Relaxed structures: NaLiTaNbO6

In NaLiTaNbO6, every Na atom was replaced by H or K. Each began in the structure of NaLiTaNbO6, and the atoms and the lattice relaxed within its symmetry.

NaLiTaNbO6 (R3), relaxed in PBEsol (Quantum ESPRESSO):
{"group": "R3", "cell": {"a": 5.326, "c": 13.742}, "sites": [["Li", "3a", 0, 0, 0.2171], ["Na", "3a", 0, 0, 0.739], ["Nb", "3a", 0, 0, 0.5035], ["O", "9b", 0.0034, 0.3948, 0.2651], ["O", "9b", 0.0102, 0.5822, 0.7671], ["Ta", "3a", 0, 0, 0.0003]]}

NaLiTaNbO6 (R3), relaxed in PW91 (VASP):
{"group": "R3", "cell": {"a": 5.386, "c": 13.922}, "sites": [["Li", "3a", 0, 0, 0.7838], ["Na", "3a", 0, 0, 0.2615], ["Nb", "3a", 0, 0, 0.497], ["O", "9b", 0.0633, 0.3366, 0.0681], ["O", "9b", 0.095, 0.7528, 0.5656], ["Ta", "3a", 0, 0, 0]]}

LiHTaNbO6 (R3), unstable to distortion according to a learned potential, relaxed in PBEsol (Quantum ESPRESSO):
{"group": "R3", "cell": {"a": 4.841, "c": 14.087}, "sites": [["H", "3a", 0, 0, 0.2358], ["Li", "3a", 0, 0, 0.7894], ["Nb", "3a", 0, 0, 0.4987], ["O", "9b", 0.0219, 0.6775, 0.9014], ["O", "9b", 0.029, 0.3391, 0.0721], ["Ta", "3a", 0, 0, 0.9992]]}

LiHTaNbO6 (R3), unstable to distortion according to a learned potential, relaxed in PW91 (VASP):
{"group": "R3", "cell": {"a": 4.895, "c": 14.273}, "sites": [["H", "3a", 0, 0, 0.2356], ["Li", "3a", 0, 0, 0.7882], ["Nb", "3a", 0, 0, 0.4991], ["O", "9b", 0.0194, 0.6751, 0.9013], ["O", "9b", 0.0301, 0.3391, 0.0723], ["Ta", "3a", 0, 0, 0.9997]]}

LiHTaNbO6 (R3), unstable to distortion according to a learned potential, relaxed in PBE (CP2K):
{"group": "R3", "cell": {"a": 4.898, "c": 14.246}, "sites": [["H", "3a", 0, 0, 0.7641], ["Li", "3a", 0, 0, 0.2123], ["Nb", "3a", 0, 0, 0.4998], ["O", "9b", 0.0038, 0.3631, 0.2618], ["O", "9b", 0.0091, 0.6562, 0.432], ["Ta", "3a", 0, 0, 0.999]]}

KLiTaNbO6 (R3), unstable to distortion according to a learned potential, relaxed in PW91 (VASP):
{"group": "R3", "cell": {"a": 5.607, "c": 14.089}, "sites": [["K", "3a", 0, 0, 0.2454], ["Li", "3a", 0, 0, 0.7999], ["Nb", "3a", 0, 0, 0.4967], ["O", "9b", 0.1257, 0.3343, 0.0694], ["O", "9b", 0.1532, 0.8106, 0.5643], ["Ta", "3a", 0, 0, 0.0005]]}

KLiTaNbO6 (R3), unstable to distortion according to a learned potential, relaxed in PBE (CP2K):
{"group": "R3", "cell": {"a": 5.608, "c": 14.065}, "sites": [["K", "3a", 0, 0, 0.7544], ["Li", "3a", 0, 0, 0.2027], ["Nb", "3a", 0, 0, 0.5022], ["O", "9b", 0.0102, 0.5228, 0.7685], ["O", "9b", 0.1275, 0.3351, 0.5977], ["Ta", "3a", 0, 0, 0.9986]]}
